Relaxed structures: NiAgAl2

Biaxial strain was applied to NiAgAl2 in the (0001) plane. Positive strain is tensile. The atoms and the rest of the lattice relaxed, so that the only stress is the imposed one.

NiAgAl2 (R3m), relaxed in PW91 (SIESTA):
{"group": "R3m", "cell": {"a": 2.85, "c": 25.643}, "sites": [["Ag", "3a", 0, 0, 0.7461], ["Al", "3a", 0, 0, 0.2584], ["Al", "3a", 0, 0, 0.5013], ["Ni", "3a", 0, 0, 0.9941]]}

NiAgAl2 (R3m), -3% biaxial strain in the (0001) plane, relaxed in PBE (Quantum ESPRESSO):
{"group": "R3m", "cell": {"a": 2.767, "c": 26.193}, "sites": [["Ag", "3a", 0, 0, 0.7463], ["Al", "3a", 0, 0, 0.2578], ["Al", "3a", 0, 0, 0.5018], ["Ni", "3a", 0, 0, 0.9941]]}

NiAgAl2 (R3m), -3% biaxial strain in the (0001) plane, relaxed in PBEsol (VASP):
{"group": "R3m", "cell": {"a": 2.731, "c": 25.859}, "sites": [["Ag", "3a", 0, 0, 0.746], ["Al", "3a", 0, 0, 0.2581], ["Al", "3a", 0, 0, 0.5011], ["Ni", "3a", 0, 0, 0.9948]]}

NiAgAl2 (R3m), -3% biaxial strain in the (0001) plane, relaxed in PW91 (SIESTA):
{"group": "R3m", "cell": {"a": 2.765, "c": 26.167}, "sites": [["Ag", "3a", 0, 0, 0.254], ["Al", "3a", 0, 0, 0.4982], ["Al", "3a", 0, 0, 0.742], ["Ni", "3a", 0, 0, 0.0058]]}

NiAgAl2 (R3m), -1.5% biaxial strain in the (0001) plane, relaxed in PBE (Quantum ESPRESSO):
{"group": "R3m", "cell": {"a": 2.81, "c": 25.924}, "sites": [["Ag", "3a", 0, 0, 0.2535], ["Al", "3a", 0, 0, 0.4985], ["Al", "3a", 0, 0, 0.7421], ["Ni", "3a", 0, 0, 0.0059]]}

NiAgAl2 (R3m), -1.5% biaxial strain in the (0001) plane, relaxed in PBEsol (VASP):
{"group": "R3m", "cell": {"a": 2.773, "c": 25.59}, "sites": [["Ag", "3a", 0, 0, 0.2539], ["Al", "3a", 0, 0, 0.4992], ["Al", "3a", 0, 0, 0.7418], ["Ni", "3a", 0, 0, 0.0052]]}

NiAgAl2 (R3m), -1.5% biaxial strain in the (0001) plane, relaxed in PW91 (SIESTA):
{"group": "R3m", "cell": {"a": 2.807, "c": 25.894}, "sites": [["Ag", "3a", 0, 0, 0.2539], ["Al", "3a", 0, 0, 0.4984], ["Al", "3a", 0, 0, 0.7418], ["Ni", "3a", 0, 0, 0.0059]]}

NiAgAl2 (R3m), +1.5% biaxial strain in the (0001) plane, relaxed in PBE (Quantum ESPRESSO):
{"group": "R3m", "cell": {"a": 2.896, "c": 25.405}, "sites": [["Ag", "3a", 0, 0, 0.2534], ["Al", "3a", 0, 0, 0.4989], ["Al", "3a", 0, 0, 0.7418], ["Ni", "3a", 0, 0, 0.0059]]}

NiAgAl2 (R3m), +1.5% biaxial strain in the (0001) plane, relaxed in PBEsol (VASP):
{"group": "R3m", "cell": {"a": 2.858, "c": 25.077}, "sites": [["Ag", "3a", 0, 0, 0.7463], ["Al", "3a", 0, 0, 0.2586], ["Al", "3a", 0, 0, 0.5003], ["Ni", "3a", 0, 0, 0.9949]]}

NiAgAl2 (R3m), +1.5% biaxial strain in the (0001) plane, relaxed in PW91 (SIESTA):
{"group": "R3m", "cell": {"a": 2.893, "c": 25.384}, "sites": [["Ag", "3a", 0, 0, 0.7462], ["Al", "3a", 0, 0, 0.2586], ["Al", "3a", 0, 0, 0.5011], ["Ni", "3a", 0, 0, 0.9941]]}

NiAgAl2 (R3m), +3% biaxial strain in the (0001) plane, relaxed in PBE (Quantum ESPRESSO):
{"group": "R3m", "cell": {"a": 2.939, "c": 25.138}, "sites": [["Ag", "3a", 0, 0, 0.2533], ["Al", "3a", 0, 0, 0.4991], ["Al", "3a", 0, 0, 0.7417], ["Ni", "3a", 0, 0, 0.0059]]}

NiAgAl2 (R3m), +3% biaxial strain in the (0001) plane, relaxed in PBEsol (VASP):
{"group": "R3m", "cell": {"a": 2.9, "c": 24.812}, "sites": [["Ag", "3a", 0, 0, 0.2537], ["Al", "3a", 0, 0, 0.5], ["Al", "3a", 0, 0, 0.7412], ["Ni", "3a", 0, 0, 0.0051]]}

NiAgAl2 (R3m), +3% biaxial strain in the (0001) plane, relaxed in PW91 (SIESTA):
{"group": "R3m", "cell": {"a": 2.936, "c": 25.11}, "sites": [["Ag", "3a", 0, 0, 0.2537], ["Al", "3a", 0, 0, 0.4991], ["Al", "3a", 0, 0, 0.7413], ["Ni", "3a", 0, 0, 0.0059]]}

NiAgAl2 (R3m), +3% biaxial strain in the (0001) plane, other dimensions held, relaxed in PBE (Quantum ESPRESSO):
{"group": "R3m", "cell": {"a": 2.939, "c": 25.671}, "sites": [["Ag", "3a", 0, 0, 0.2536], ["Al", "3a", 0, 0, 0.499], ["Al", "3a", 0, 0, 0.7413], ["Ni", "3a", 0, 0, 0.0061]]}

NiAgAl2 (R3m), +3% biaxial strain in the (0001) plane, other dimensions held, relaxed in PBEsol (VASP):
{"group": "R3m", "cell": {"a": 2.9, "c": 25.335}, "sites": [["Ag", "3a", 0, 0, 0.254], ["Al", "3a", 0, 0, 0.4999], ["Al", "3a", 0, 0, 0.7408], ["Ni", "3a", 0, 0, 0.0052]]}

NiAgAl2 (R3m), +3% biaxial strain in the (0001) plane, other dimensions held, relaxed in PW91 (SIESTA):
{"group": "R3m", "cell": {"a": 2.936, "c": 25.645}, "sites": [["Ag", "3a", 0, 0, 0.2542], ["Al", "3a", 0, 0, 0.499], ["Al", "3a", 0, 0, 0.7408], ["Ni", "3a", 0, 0, 0.006]]}
